Relaxed structures: AlNbO4

Shear strain was applied to AlNbO4 between [001] and [010]. The strain is the decrease of the right angle between them, in hundredths of a radian. Indices refer to the conventional cell of the ordered crystal (C2/m). Only the atoms relaxed in the strained cells.

AlNbO4 (C2/m), +1.8% shear strain between [001] and [010], relaxed in PBEsol (GPAW):
{"group": "P-1", "cell": {"a": 3.764, "b": 6.349, "c": 6.474, "alpha": 106.72, "beta": 91.03, "gamma": 106.93}, "sites": [["Al", "2i", 0.1995, 0.404, 0.8224], ["Nb", "2i", 0.1099, 0.209, 0.2351], ["O", "2i", 0.0517, 0.1126, 0.8616], ["O", "2i", 0.1445, 0.2809, 0.5229], ["O", "2i", 0.2649, 0.5259, 0.143], ["O", "2i", 0.3547, 0.7169, 0.7971]]}

AlNbO4 (C2/m), +3.6% shear strain between [001] and [010], relaxed in PBEsol (GPAW):
{"group": "P-1", "cell": {"a": 3.764, "b": 6.34, "c": 6.475, "alpha": 106.43, "beta": 92.06, "gamma": 106.64}, "sites": [["Al", "2i", 0.197, 0.4039, 0.8223], ["Nb", "2i", 0.1153, 0.209, 0.2352], ["O", "2i", 0.0471, 0.1125, 0.8615], ["O", "2i", 0.1486, 0.2807, 0.523], ["O", "2i", 0.2667, 0.5257, 0.143], ["O", "2i", 0.351, 0.7169, 0.7971]]}

AlNbO4 (C2/m), +5.4% shear strain between [001] and [010], relaxed in PBEsol (GPAW):
{"group": "P-1", "cell": {"a": 3.765, "b": 6.33, "c": 6.476, "alpha": 106.14, "beta": 93.09, "gamma": 106.35}, "sites": [["Al", "2i", 0.1945, 0.4039, 0.8221], ["Nb", "2i", 0.1206, 0.2091, 0.2354], ["O", "2i", 0.0426, 0.1125, 0.8614], ["O", "2i", 0.1526, 0.2804, 0.523], ["O", "2i", 0.2685, 0.5255, 0.1429], ["O", "2i", 0.3472, 0.7168, 0.7971]]}
